Crystal record: Sn3GePb2 (Imm2)

Sn3GePb2 was modelled from Sn3GeSi2 (Imm2; itself made from Si by substitution) by replacing Si by Pb.

Method
VASP relaxed the cell in PBE, with PBE PAW potentials (Ge_d, Sn_d, Pb_d), a 520 eV cutoff, Gaussian smearing of 0.1 eV. A copy was also relaxed with the machine-learned potential PET-MAD-S 1.6 and RPBE (GPAW).

Computing times, on virtual CPUs of a shared server
Method | k-points | One run
PBE (VASP) | 8×8×8 | not given
RPBE (GPAW) | 8×8×8 | 8.4 min on 8 CPUs
r2SCAN (GPAW) | 8×8×8 | 38 min on 8 CPUs
PET-MAD-S 1.6 | n/a | under 1 s on 1 CPU
One run is the wall time to compute the 6-atom cell from scratch, at fixed geometry with those k-points, plus any analysis of its bands, orbitals and charges, which differs between methods.

The density of states is a broadened average over interpolated bands, and can be 20% or more from the value at the Fermi level itself.

Properties
Property | PBE | PET-MAD-S 1.6 | RPBE
Formation energy (eV/atom) | 0.146 | 0.122 | 0.122
Volume per atom (Å³) | 36.82 | 35.36 | 37.88
Bulk modulus (GPa) | n/a | 40 | n/a
Density of states at E_F (states/eV per atom) | 0.20 | n/a | 0.20
Shear modulus (GPa) | n/a | 17 | n/a
Highest phonon at Γ (cm⁻¹) | n/a | 203 | n/a

It has no band gap in PBE, and the states at the Fermi level are mainly Sn p and Pb p.

Stability
At 0 K, local-orbital PBE in the program CP2K finds no imaginary vibration at the zone centre. In PBE it is unstable against its elements.

Structure
data_Sn3GePb2
_symmetry_space_group_name_H-M 'Imm2'
_symmetry_Int_Tables_number 44
_cell_length_a 4.674
_cell_length_b 4.705
_cell_length_c 20.097
_cell_angle_alpha 90
_cell_angle_beta 90
_cell_angle_gamma 90
loop_
_atom_site_label
_atom_site_fract_x
_atom_site_fract_y
_atom_site_fract_z
Pb1 0 0 0.1654
Pb2 0 0 0.8421
Ge1 0.5 0 0.4198
Sn1 0 0.5 0.253
Sn2 0.5 0 0.0765
Sn3 0 0 0.4933